Crystal record: In2Ga2ZnCdO8 (Pm)

In2Ga2ZnCdO8 was derived from InGaZnO4 (R3m) by replacing 50% of the Zn by Cu in an ordered pattern, then replacing Cu by Cd.

The geometry is from r2SCAN (VASP, 520 eV cutoff) under symmetry constraints. Single-point runs followed with the hybrid HSE06 (VASP). Values from PBEsol (VASP) follow a separate relaxation.

Computing times, on virtual CPUs of a shared Intel Xeon server
Method | k-points | One run
r2SCAN (VASP) | 9×5×4 | 3.6 min on 12 CPUs
PBEsol (VASP) | 9×5×4 | 2.8 min on 4 CPUs
r2SCAN+D3(BJ) (VASP) | 9×5×4 | 11 min on 4 CPUs
SCAN+rVV10 (VASP) | 9×5×4 | 15 min on 4 CPUs
HSE06 (VASP) | 5×3×2 | 10 min on 16 CPUs
One run is the wall time to compute the 14-atom cell from scratch, at fixed geometry with those k-points, plus any analysis of its bands, orbitals and charges, which differs between methods.

Optical values are for the mean permittivity over polarisations, from direct transitions, broadened by 0.1 eV or more, and lack excitons, local fields and phonons. They have a k-mesh of their own (12×8×6), which can leave them a few per cent off. For HSE06 they come from the transitions of r2SCAN, all moved by the difference between the direct gaps, which can jump by a few tenths of an eV where that gap changes its k-point or its bands. The onset of absorption is not the band gap. In tests on known crystals, it was typically 23% too low in PBEsol and 8% too low in r2SCAN, but 9% too high with the hybrid HSE06. In tests on transparent crystals, the index at 589 nm was typically 11% too high in PBEsol and 6% too high in r2SCAN, and 3 or 4% off with the hybrid HSE06.

The crystal is monoclinic, Pm (No. 6), with a = 5.840 Å, b = 3.342 Å, c = 9.021 Å, β = 102.6°. Its sites are O 1a (0.103, 0, 0.291), 1b (0.602, 1/2, 0.311), 1b (0.832, 1/2, 0.080), 1a (0.383, 0, 0.074), 1b (0.013, 1/2, 0.519), 1a (0.499, 0, 0.522), 1a (0.915, 0, 0.749), 1b (0.423, 1/2, 0.768); Cd 1a (0.001, 0, 0.995); Zn 1b (0.496, 1/2, 0.993); Ga 1b (0.932, 1/2, 0.299), 1a (0.435, 0, 0.297); In 1a (0.216, 0, 0.643), 1b (0.709, 1/2, 0.631).

Property | r2SCAN | HSE06 | PBEsol
Band gap (eV) | 1.41 | 2.54 | 0.86
Formation energy (eV/atom) | −1.825 | n/a | −1.658
Volume per atom (Å³) | 12.28 | n/a | 12.25
Onset of strong absorption (10 per μm), in eV | 3.38 | 4.14 | 2.89
Reflectance at 589 nm (%) | 13.4 | 10.9 | 15.4
Refractive index at 589 nm | 2.14 | 1.98 | 2.27

In r2SCAN the gap is direct; the valence edge is mainly O p; the conduction edge is mainly O s, In s and Ga s.

At 0 K, the machine-learned potential MACE-MPA-0 finds no imaginary vibration in a supercell of 28 atoms.